Relaxed structures: Ta3Au

In Ta3Au, every Au atom was replaced by Pd or Cd. Each began in the structure of Ta3Au, and the atoms and the lattice relaxed within its symmetry.

Ta3Au (Cmmm), relaxed in r2SCAN (VASP):
{"group": "Cmmm", "cell": {"a": 3.498, "b": 4.432, "c": 9.156}, "sites": [["Au", "2d", 0, 0, 0.5], ["Ta", "2a", 0, 0, 0], ["Ta", "4l", 0, 0.5, 0.2514]]}

Ta3Au (Cmmm), relaxed in PBEsol (VASP):
{"group": "Cmmm", "cell": {"a": 3.473, "b": 4.396, "c": 9.09}, "sites": [["Au", "2d", 0, 0, 0.5], ["Ta", "2a", 0, 0, 0], ["Ta", "4l", 0, 0.5, 0.2517]]}

Ta3Au (Cmmm), relaxed in LDA (GPAW):
{"group": "Cmmm", "cell": {"a": 3.442, "b": 4.366, "c": 9.041}, "sites": [["Au", "2d", 0, 0, 0.5], ["Ta", "2a", 0, 0, 0], ["Ta", "4l", 0, 0.5, 0.2509]]}

Ta3Au (Cmmm), relaxed in MS-B86bl (VASP):
{"group": "Cmmm", "cell": {"a": 3.485, "b": 4.395, "c": 9.103}, "sites": [["Au", "2d", 0, 0, 0.5], ["Ta", "2a", 0, 0, 0], ["Ta", "4l", 0, 0.5, 0.252]]}

Ta3Au (Cmmm), relaxed in LAK (VASP):
{"group": "Cmmm", "cell": {"a": 3.486, "b": 4.654, "c": 9.189}, "sites": [["Au", "2d", 0, 0, 0.5], ["Ta", "2a", 0, 0, 0], ["Ta", "4l", 0, 0.5, 0.2484]]}

Ta3Pd (Cmmm), relaxed in LDA (GPAW):
{"group": "Cmmm", "cell": {"a": 3.409, "b": 4.367, "c": 8.778}, "sites": [["Pd", "2d", 0, 0, 0.5], ["Ta", "2a", 0, 0, 0], ["Ta", "4l", 0, 0.5, 0.2601]]}

Ta3Pd (Cmmm), relaxed in MS-B86bl (VASP):
{"group": "Cmmm", "cell": {"a": 3.46, "b": 4.42, "c": 8.836}, "sites": [["Pd", "2d", 0, 0, 0.5], ["Ta", "2a", 0, 0, 0], ["Ta", "4l", 0, 0.5, 0.2596]]}

Ta3Pd (Cmmm), relaxed in LAK (VASP):
{"group": "Cmmm", "cell": {"a": 3.477, "b": 4.629, "c": 8.97}, "sites": [["Pd", "2d", 0, 0, 0.5], ["Ta", "2a", 0, 0, 0], ["Ta", "4l", 0, 0.5, 0.2551]]}

Ta3Cd (Cmmm), relaxed in r2SCAN (VASP):
{"group": "Cmmm", "cell": {"a": 3.395, "b": 4.567, "c": 9.57}, "sites": [["Cd", "2d", 0, 0, 0.5], ["Ta", "2a", 0, 0, 0], ["Ta", "4l", 0, 0.5, 0.2405]]}

Ta3Cd (Cmmm), relaxed in PBEsol (VASP):
{"group": "Cmmm", "cell": {"a": 3.374, "b": 4.531, "c": 9.47}, "sites": [["Cd", "2d", 0, 0, 0.5], ["Ta", "2a", 0, 0, 0], ["Ta", "4l", 0, 0.5, 0.241]]}

Ta3Cd (Cmmm), relaxed in MS-B86bl (VASP):
{"group": "Cmmm", "cell": {"a": 3.378, "b": 4.553, "c": 9.516}, "sites": [["Cd", "2d", 0, 0, 0.5], ["Ta", "2a", 0, 0, 0], ["Ta", "4l", 0, 0.5, 0.2397]]}
